Relaxed structures: SrAg6Sn2

One point defect at a time was put into SrAg6Sn2: Sr vacancy; Sn vacancy. The perfect cell has 36 atoms. Its lattice was held, and the atoms relaxed.

SrAg6Sn2 (P4/mmm), relaxed in r2SCAN:
{"group": "P4/mmm", "cell": {"a": 4.662, "c": 9.142}, "sites": [["Ag", "1b", 0, 0, 0.5], ["Ag", "1d", 0.5, 0.5, 0.5], ["Ag", "4i", 0, 0.5, 0.3212], ["Sn", "2h", 0.5, 0.5, 0.1556], ["Sr", "1a", 0, 0, 0]]}

A neutral Sr vacancy in SrAg6Sn2 (P4/mmm), 36-atom cell, relaxed in r2SCAN:
{"group": "I4/mmm", "cell": {"a": 9.323, "c": 18.285}, "sites": [["Ag", "4d", 0, 0.5, 0.25], ["Ag", "4e", 0, 0, 0.2533], ["Ag", "8f", 0.25, 0.25, 0.25], ["Ag", "16n", 0, 0.248, 0.1621], ["Ag", "16n", 0, 0.2507, 0.3416], ["Sn", "16m", 0.2461, 0.2461, 0.0778], ["Sr", "2b", 0, 0, 0.5], ["Sr", "4c", 0, 0.5, 0]]}

A neutral Sr vacancy in SrAg6Sn2 (P4/mmm), 36-atom cell, relaxed in PBEsol:
{"group": "I4/mmm", "cell": {"a": 9.189, "c": 18.137}, "sites": [["Ag", "4d", 0, 0.5, 0.25], ["Ag", "4e", 0, 0, 0.2539], ["Ag", "8f", 0.25, 0.25, 0.25], ["Ag", "16n", 0, 0.248, 0.1624], ["Ag", "16n", 0, 0.2515, 0.3418], ["Sn", "16m", 0.2455, 0.2455, 0.0779], ["Sr", "2b", 0, 0, 0.5], ["Sr", "4c", 0, 0.5, 0]]}

A neutral Sn vacancy in SrAg6Sn2 (P4/mmm), 36-atom cell, relaxed in r2SCAN:
{"group": "I4mm", "cell": {"a": 9.323, "c": 18.285}, "sites": [["Ag", "2a", 0, 0, 0.4964], ["Ag", "2a", 0, 0, 0.9989], ["Ag", "4b", 0, 0.5, 0.002], ["Ag", "8c", 0.2496, 0.2496, 0.4991], ["Ag", "8d", 0, 0.241, 0.4083], ["Ag", "8d", 0, 0.2417, 0.0909], ["Ag", "8d", 0, 0.2463, 0.5896], ["Ag", "8d", 0, 0.2521, 0.9104], ["Sn", "2a", 0, 0, 0.1843], ["Sn", "2a", 0, 0, 0.6744], ["Sn", "2a", 0, 0, 0.8289], ["Sn", "4b", 0, 0.5, 0.1686], ["Sn", "4b", 0, 0.5, 0.3273], ["Sr", "8c", 0.2489, 0.2489, 0.2501]]}

A neutral Sn vacancy in SrAg6Sn2 (P4/mmm), 36-atom cell, relaxed in PBEsol:
{"group": "I4mm", "cell": {"a": 9.189, "c": 18.137}, "sites": [["Ag", "2a", 0, 0, 0.4982], ["Ag", "2a", 0, 0, 0.9998], ["Ag", "4b", 0, 0.5, 0.0005], ["Ag", "8c", 0.2488, 0.2488, 0.4988], ["Ag", "8d", 0, 0.2375, 0.4066], ["Ag", "8d", 0, 0.2437, 0.0907], ["Ag", "8d", 0, 0.2482, 0.5898], ["Ag", "8d", 0, 0.2504, 0.9105], ["Sn", "2a", 0, 0, 0.1831], ["Sn", "2a", 0, 0, 0.6732], ["Sn", "2a", 0, 0, 0.8283], ["Sn", "4b", 0, 0.5, 0.17], ["Sn", "4b", 0, 0.5, 0.329], ["Sr", "8c", 0.248, 0.248, 0.2512]]}
